Relaxed structures: P2Se3

A uniaxial stress strained a sheet of P2Se3 in its plane, at right angles to a shortest lattice vector. Positive strain is tensile. The atoms and the rest of the lattice relaxed, so that the only stress is the imposed one.

A sheet of P2Se3, relaxed in PBEsol (GPAW):
10
Lattice="0 4.2407 0 -11.4318 0 0 0 0 16.1059" pbc="T T F"
Se -9.696 2.418 6.667
Se -4.614 2.418 6.667
Se -7.155 0.405 7.535
P -11.301 3.85 7.496
P -3.009 3.85 7.496
P -8.725 1.73 8.61
P -5.585 1.73 8.61
Se -1.439 2.526 8.571
Se -10.33 0.297 9.439
Se -3.98 0.297 9.439

A sheet of P2Se3, relaxed in PBE (CP2K) (doubtful: it relaxed to a cell whose proportions differ from the given one's by over 8%):
10
Lattice="0 4.7658 0 -11.4533 0 0 0 0 16.1059" pbc="T T F"
Se -9.666 2.741 6.708
Se -4.671 2.741 6.708
P -11.264 4.245 7.439
P -3.073 4.245 7.439
Se -7.169 0.571 7.619
Se -1.442 2.954 8.487
P -8.8 1.862 8.667
P -5.537 1.862 8.667
Se -10.397 0.358 9.398
Se -3.94 0.358 9.398

A sheet of P2Se3, -1% uniaxial strain in its plane, at right angles to a shortest lattice vector, relaxed in PBEsol (GPAW):
10
Lattice="0 4.2855 0 -11.3181 0 0 0 0 16.1059" pbc="T T F"
Se -9.584 2.448 6.67
Se -4.584 2.448 6.67
P -11.186 3.887 7.484
P -2.982 3.887 7.484
Se -7.084 0.408 7.554
P -8.641 1.744 8.622
P -5.527 1.744 8.622
Se -1.425 2.551 8.552
Se -10.243 0.305 9.436
Se -3.925 0.305 9.436

A sheet of P2Se3, -1% uniaxial strain in its plane, at right angles to a shortest lattice vector, relaxed in PBE (CP2K) (doubtful: it relaxed to a cell whose proportions differ from the given one's by over 8%):
10
Lattice="0 4.8205 0 -11.339 0 0 0 0 16.1059" pbc="T T F"
Se -9.537 2.78 6.719
Se -4.657 2.78 6.719
P -11.142 4.289 7.415
P -3.052 4.289 7.415
Se -7.097 0.573 7.66
Se -1.428 2.983 8.446
P -8.722 1.878 8.691
P -5.472 1.878 8.691
Se -10.326 0.37 9.387
Se -3.868 0.37 9.387

A sheet of P2Se3, +1% uniaxial strain in its plane, at right angles to a shortest lattice vector, relaxed in PBEsol (GPAW):
10
Lattice="0 4.2011 0 -11.5467 0 0 0 0 16.1059" pbc="T T F"
Se -9.806 2.39 6.664
Se -4.648 2.39 6.664
Se -7.227 0.405 7.524
P -11.416 3.818 7.504
P -3.038 3.818 7.504
P -8.811 1.717 8.602
P -5.643 1.717 8.602
Se -1.454 2.505 8.582
Se -10.422 0.289 9.441
Se -4.033 0.289 9.441

A sheet of P2Se3, +1% uniaxial strain in its plane, at right angles to a shortest lattice vector, relaxed in PBE (CP2K) (doubtful: it relaxed to a cell whose proportions differ from the given one's by over 8%):
10
Lattice="0 4.7126 0 -11.5681 0 0 0 0 16.1059" pbc="T T F"
Se -9.793 2.704 6.698
Se -4.688 2.704 6.698
P -11.385 4.202 7.46
P -3.096 4.202 7.46
Se -7.24 0.57 7.584
Se -1.456 2.926 8.522
P -8.88 1.846 8.646
P -5.601 1.846 8.646
Se -10.472 0.347 9.408
Se -4.009 0.347 9.408

A sheet of P2Se3, +2% uniaxial strain in its plane, at right angles to a shortest lattice vector, relaxed in PBEsol (GPAW):
10
Lattice="0 4.1682 0 -11.6611 0 0 0 0 16.1059" pbc="T T F"
Se -9.913 2.367 6.663
Se -4.685 2.367 6.663
Se -7.299 0.405 7.517
P -11.529 3.791 7.509
P -3.068 3.791 7.509
P -8.899 1.707 8.597
P -5.698 1.707 8.597
Se -1.468 2.489 8.589
Se -10.515 0.283 9.442
Se -4.082 0.283 9.442

A sheet of P2Se3, +2% uniaxial strain in its plane, at right angles to a shortest lattice vector, relaxed in PBE (CP2K) (doubtful: it relaxed to a cell whose proportions differ from the given one's by over 8%):
10
Lattice="0 4.6652 0 -11.6827 0 0 0 0 16.1059" pbc="T T F"
Se -9.913 2.67 6.691
Se -4.711 2.67 6.691
P -11.503 4.164 7.476
P -3.121 4.164 7.476
Se -7.312 0.569 7.558
Se -1.471 2.902 8.548
P -8.962 1.832 8.63
P -5.662 1.832 8.63
Se -10.552 0.337 9.415
Se -4.072 0.337 9.415

A sheet of P2Se3, +2% uniaxial strain in its plane, at right angles to a shortest lattice vector, other dimensions held, relaxed in PBEsol (GPAW):
10
Lattice="0 4.2403 0 -11.6611 0 0 0 0 16.1059" pbc="T T F"
Se -9.905 2.412 6.673
Se -4.693 2.412 6.673
Se -7.299 0.428 7.537
P -11.52 3.844 7.498
P -3.077 3.844 7.498
P -8.908 1.724 8.607
P -5.689 1.724 8.607
Se -1.468 2.548 8.569
Se -10.523 0.292 9.433
Se -4.074 0.292 9.433

A sheet of P2Se3, +2% uniaxial strain in its plane, at right angles to a shortest lattice vector, other dimensions held, relaxed in PBE (CP2K) (doubtful: it relaxed to a cell whose proportions differ from the given one's by over 8%):
10
Lattice="0 4.7645 0 -11.6827 0 0 0 0 16.1059" pbc="T T F"
Se -9.909 2.727 6.705
Se -4.715 2.727 6.705
P -11.492 4.239 7.467
P -3.133 4.239 7.467
Se -7.312 0.607 7.571
Se -1.471 2.99 8.535
P -8.974 1.857 8.639
P -5.65 1.857 8.639
Se -10.556 0.345 9.401
Se -4.068 0.345 9.401
